Relaxed structures: Ba2FePbS6

In Ba2FePbS6, every Fe atom was replaced by Al, Ru or Bi. Each began in the structure of Ba2FePbS6, and the atoms and the lattice relaxed within its symmetry.

Ba2FePbS6 (P4/mmm), spin-polarized, unstable to distortion according to a learned potential, relaxed in r2SCAN (VASP):
{"group": "P4/mmm", "cell": {"a": 5.035, "c": 9.861}, "sites": [["Ba", "2g", 0, 0, 0.2671], ["Fe", "1d", 0.5, 0.5, 0.5], ["Pb", "1c", 0.5, 0.5, 0], ["S", "2e", 0, 0.5, 0.5], ["S", "2f", 0, 0.5, 0], ["S", "2h", 0.5, 0.5, 0.2759]]}

Ba2FePbS6 (P4/mmm), spin-polarized, unstable to distortion according to a learned potential, relaxed in LDA (VASP):
{"group": "P4/mmm", "cell": {"a": 4.956, "c": 9.585}, "sites": [["Ba", "2g", 0, 0, 0.2707], ["Fe", "1d", 0.5, 0.5, 0.5], ["Pb", "1c", 0.5, 0.5, 0], ["S", "2e", 0, 0.5, 0.5], ["S", "2f", 0, 0.5, 0], ["S", "2h", 0.5, 0.5, 0.2788]]}

Ba2FePbS6 (P4/mmm), spin-polarized, unstable to distortion according to a learned potential, relaxed in BLYP (SIESTA):
{"group": "P4/mmm", "cell": {"a": 5.262, "c": 10.123}, "sites": [["Ba", "2g", 0, 0, 0.2683], ["Fe", "1d", 0.5, 0.5, 0.5], ["Pb", "1c", 0.5, 0.5, 0], ["S", "2e", 0, 0.5, 0.5], ["S", "2f", 0, 0.5, 0], ["S", "2h", 0.5, 0.5, 0.2825]]}

Ba2AlPbS6 (P4/mmm), unstable to distortion according to a learned potential, relaxed in PBEsol (GPAW):
{"group": "P4/mmm", "cell": {"a": 4.988, "c": 9.902}, "sites": [["Al", "1d", 0.5, 0.5, 0.5], ["Ba", "2g", 0, 0, 0.2641], ["Pb", "1c", 0.5, 0.5, 0], ["S", "2e", 0, 0.5, 0.5], ["S", "2f", 0, 0.5, 0], ["S", "2h", 0.5, 0.5, 0.2707]]}

Ba2AlPbS6 (P4/mmm), unstable to distortion according to a learned potential, relaxed in BLYP (SIESTA):
{"group": "P4/mmm", "cell": {"a": 5.237, "c": 10.322}, "sites": [["Al", "1d", 0.5, 0.5, 0.5], ["Ba", "2g", 0, 0, 0.2675], ["Pb", "1c", 0.5, 0.5, 0], ["S", "2e", 0, 0.5, 0.5], ["S", "2f", 0, 0.5, 0], ["S", "2h", 0.5, 0.5, 0.2765]]}

Ba2RuPbS6 (P4/mmm), spin-polarized, unstable to distortion according to a learned potential, relaxed in PBEsol (GPAW):
{"group": "P4/mmm", "cell": {"a": 4.961, "c": 9.931}, "sites": [["Ba", "2g", 0, 0, 0.2661], ["Pb", "1c", 0.5, 0.5, 0], ["Ru", "1d", 0.5, 0.5, 0.5], ["S", "2e", 0, 0.5, 0.5], ["S", "2f", 0, 0.5, 0], ["S", "2h", 0.5, 0.5, 0.2705]]}

Ba2RuPbS6 (P4/mmm), spin-polarized, unstable to distortion according to a learned potential, relaxed in BLYP (SIESTA):
{"group": "P4/mmm", "cell": {"a": 5.243, "c": 10.32}, "sites": [["Ba", "2g", 0, 0, 0.2695], ["Pb", "1c", 0.5, 0.5, 0], ["Ru", "1d", 0.5, 0.5, 0.5], ["S", "2e", 0, 0.5, 0.5], ["S", "2f", 0, 0.5, 0], ["S", "2h", 0.5, 0.5, 0.276]]}

Ba2BiPbS6 (P4/mmm), unstable to distortion according to a learned potential, relaxed in PBEsol (GPAW):
{"group": "P4/mmm", "cell": {"a": 5.162, "c": 10.356}, "sites": [["Ba", "2g", 0, 0, 0.2443], ["Bi", "1d", 0.5, 0.5, 0.5], ["Pb", "1c", 0.5, 0.5, 0], ["S", "2e", 0, 0.5, 0.5], ["S", "2f", 0, 0.5, 0], ["S", "2h", 0.5, 0.5, 0.2496]]}

Ba2BiPbS6 (P4/mmm), unstable to distortion according to a learned potential, relaxed in LDA (VASP):
{"group": "P4/mmm", "cell": {"a": 5.137, "c": 10.303}, "sites": [["Ba", "2g", 0, 0, 0.2435], ["Bi", "1d", 0.5, 0.5, 0.5], ["Pb", "1c", 0.5, 0.5, 0], ["S", "2e", 0, 0.5, 0.5], ["S", "2f", 0, 0.5, 0], ["S", "2h", 0.5, 0.5, 0.2497]]}

Ba2BiPbS6 (P4/mmm), unstable to distortion according to a learned potential, relaxed in BLYP (SIESTA):
{"group": "P4/mmm", "cell": {"a": 5.427, "c": 10.869}, "sites": [["Ba", "2g", 0, 0, 0.2409], ["Bi", "1d", 0.5, 0.5, 0.5], ["Pb", "1c", 0.5, 0.5, 0], ["S", "2e", 0, 0.5, 0.5], ["S", "2f", 0, 0.5, 0], ["S", "2h", 0.5, 0.5, 0.2503]]}
